Crystal record: Ag3Zn3AlSn (Pm)

This crystal was built from Ag3Zn3InSn (Pm; itself made from Ag3In by substitution) by replacing In by Al.

Method
The geometry is from PBEsol (420 eV cutoff) under symmetry constraints. Values from the machine-learned potential SevenNet-0 follow a separate relaxation.

Computing times, on virtual CPUs of a shared Intel Xeon (Granite Rapids) server
Method | k-points | One run
PBEsol | 11×4×7 | 3.4 min on 2 CPUs
r2SCAN | 11×4×7 | 4.3 min on 1 CPU
SevenNet-0 | n/a | under 1 s on 1 CPU
One run is the wall time to compute the 8-atom cell from scratch, at fixed geometry with those k-points, plus any analysis of its bands, orbitals and charges, which differs between methods.

The relaxed crystal lies within 0.1 Å of the higher symmetry Pmm2. In a test of crystals so near a higher symmetry, about one in twenty had stopped over 1 meV per atom short of its minimum. The density of states is a broadened average over interpolated bands, and can be 20% or more from the value at the Fermi level itself. In a related crystal, the density of states at E_F still moved on a denser k-mesh.

Structure
{"space_group": "Pm (No. 6)", "abc_angstrom": [3.113, 8.287, 5.365], "angles": [90, 90.05, 90], "sites": [["Zn", "2c", 0.4389, 0.287, 0.2447], ["Zn", "1b", 0.9387, 0.5, 0.9834], ["Ag", "2c", 0.4386, 0.2658, 0.7528], ["Ag", "1b", 0.9386, 0.5, 0.4853], ["Al", "1a", 0.4307, 0, 0.0303], ["Sn", "1a", 0.9369, 0, 0.506]]}

Properties
Property | Method and value
Formation energy (eV/atom) | PBEsol gives 0.032, SevenNet-0 gives −0.012
Volume per atom (Å³) | PBEsol gives 17.30, SevenNet-0 gives 18.25
Bulk modulus (GPa) | SevenNet-0 gives 66
Density of states at E_F (states/eV per atom) | PBEsol gives 0.29

It has no band gap in PBEsol.

Stability
At 0 K, SevenNet-0 finds it unstable, with imaginary vibration in a supercell of 64 atoms (down to 65i cm⁻¹). In PBEsol it is unstable against its elements.